Relaxed structures: GeSi3

Films of GeSi3 with (110) faces were cut to different thicknesses. Hydrogen caps every broken bond. Indices refer to the conventional cell of the ordered crystal (Cmcm). On the cubic axes of the simpler crystal in which Si and Ge aren't told apart, (110) is of the type {111}. The in-plane lattice was held at the bulk's, and all atoms relaxed.

The (110) surface of GeSi3 (Cmcm), 6.3 Å film, hydrogen-capped, relaxed in r2SCAN (VASP):
12
Lattice="3.8861 0 0 0 6.7204 0 0 0 20.0837" pbc="T T F"
H 0.972 1.684 6.565
H 2.915 5.029 6.612
Ge 0.972 1.676 8.104
Si 2.915 5.034 8.106
Si 2.915 2.82 8.876
Si 0.972 6.128 8.862
Si 2.915 2.823 11.221
Si 0.972 6.131 11.207
Ge 2.915 0.554 11.98
Si 0.972 3.918 11.978
H 2.915 0.547 13.519
H 0.972 3.922 13.471

The (110) surface of GeSi3 (Cmcm), 6.3 Å film, hydrogen-capped, relaxed in PBEsol (VASP):
12
Lattice="3.884 0 0 0 6.7134 0 0 0 20.0837" pbc="T T F"
H 0.971 1.688 6.558
H 2.913 5.022 6.599
Ge 0.971 1.679 8.106
Si 2.913 5.031 8.107
Si 2.913 2.819 8.88
Si 0.971 6.125 8.861
Si 2.913 2.816 11.222
Si 0.971 6.123 11.203
Ge 2.913 0.549 11.978
Si 0.971 3.911 11.977
H 2.913 0.541 13.525
H 0.971 3.919 13.485

The (110) surface of GeSi3 (Cmcm), 12.7 Å film, hydrogen-capped, relaxed in r2SCAN (VASP):
20
Lattice="3.8861 0 0 0 6.7204 0 0 0 26.4289" pbc="T T F"
H 0.972 1.679 6.564
H 2.915 5.03 6.618
Ge 0.972 1.674 8.104
Si 2.915 5.032 8.111
Si 2.915 2.817 8.877
Si 0.972 6.127 8.868
Si 2.915 2.818 11.225
Si 0.972 6.128 11.216
Ge 2.915 0.55 12.024
Si 0.972 3.913 12.002
Si 2.915 0.548 14.427
Ge 0.972 3.911 14.405
Si 0.972 1.644 15.204
Si 2.915 5.054 15.213
Si 0.972 1.645 17.551
Si 2.915 5.054 17.561
Ge 2.915 2.788 18.325
Si 0.972 6.15 18.318
H 0.972 6.151 19.811
H 2.915 2.783 19.864

The (110) surface of GeSi3 (Cmcm), 12.7 Å film, hydrogen-capped, relaxed in PBEsol (VASP):
20
Lattice="3.884 0 0 0 6.7134 0 0 0 26.4289" pbc="T T F"
H 0.971 1.681 6.561
H 2.913 5.026 6.608
Ge 0.971 1.675 8.109
Si 2.913 5.029 8.117
Si 2.913 2.815 8.884
Si 0.971 6.124 8.872
Si 2.913 2.815 11.23
Si 0.971 6.122 11.218
Ge 2.913 0.549 12.025
Si 0.971 3.909 12.005
Si 2.913 0.548 14.424
Ge 0.971 3.908 14.404
Si 0.971 1.642 15.199
Si 2.913 5.048 15.211
Si 0.971 1.642 17.545
Si 2.913 5.046 17.557
Ge 2.913 2.782 18.32
Si 0.971 6.141 18.312
H 0.971 6.144 19.821
H 2.913 2.776 19.868

The (110) surface of GeSi3 (Cmcm), 19.0 Å film, hydrogen-capped, relaxed in r2SCAN (VASP):
28
Lattice="3.8861 0 0 0 6.7204 0 0 0 32.7742" pbc="T T F"
H 0.972 1.68 6.567
H 2.915 5.03 6.619
Ge 0.972 1.675 8.106
Si 2.915 5.033 8.112
Si 2.915 2.818 8.879
Si 0.972 6.128 8.869
Si 2.915 2.817 11.227
Si 0.972 6.127 11.217
Ge 2.915 0.549 12.025
Si 0.972 3.912 12.005
Si 2.915 0.547 14.43
Ge 0.972 3.91 14.408
Si 0.972 1.642 15.207
Si 2.915 5.052 15.216
Si 0.972 1.64 17.558
Si 2.915 5.05 17.568
Si 0.972 6.146 18.344
Ge 2.915 2.782 18.366
Ge 0.972 6.143 20.749
Si 2.915 2.78 20.77
Si 0.972 3.875 21.547
Si 2.915 0.565 21.557
Si 2.915 0.564 23.906
Si 0.972 3.874 23.895
Si 0.972 1.659 24.662
Ge 2.915 5.017 24.668
H 0.972 1.662 26.155
H 2.915 5.012 26.208

The (110) surface of GeSi3 (Cmcm), 19.0 Å film, hydrogen-capped, relaxed in PBEsol (VASP):
28
Lattice="3.884 0 0 0 6.7134 0 0 0 32.7742" pbc="T T F"
H 0.971 1.681 6.57
H 2.913 5.025 6.616
Ge 0.971 1.676 8.119
Si 2.913 5.029 8.125
Si 2.913 2.816 8.893
Si 0.971 6.124 8.88
Si 2.913 2.813 11.238
Si 0.971 6.12 11.226
Ge 2.913 0.547 12.033
Si 0.971 3.907 12.012
Si 2.913 0.546 14.434
Ge 0.971 3.906 14.412
Si 0.971 1.641 15.207
Si 2.913 5.046 15.218
Si 0.971 1.64 17.556
Si 2.913 5.044 17.567
Si 0.971 6.139 18.341
Ge 2.913 2.779 18.362
Ge 0.971 6.138 20.741
Si 2.913 2.778 20.762
Si 2.913 0.565 21.548
Si 0.971 3.872 21.536
Si 2.913 0.561 23.894
Si 0.971 3.869 23.881
Si 0.971 1.656 24.649
Ge 2.913 5.009 24.655
H 0.971 1.66 26.158
H 2.913 5.004 26.204
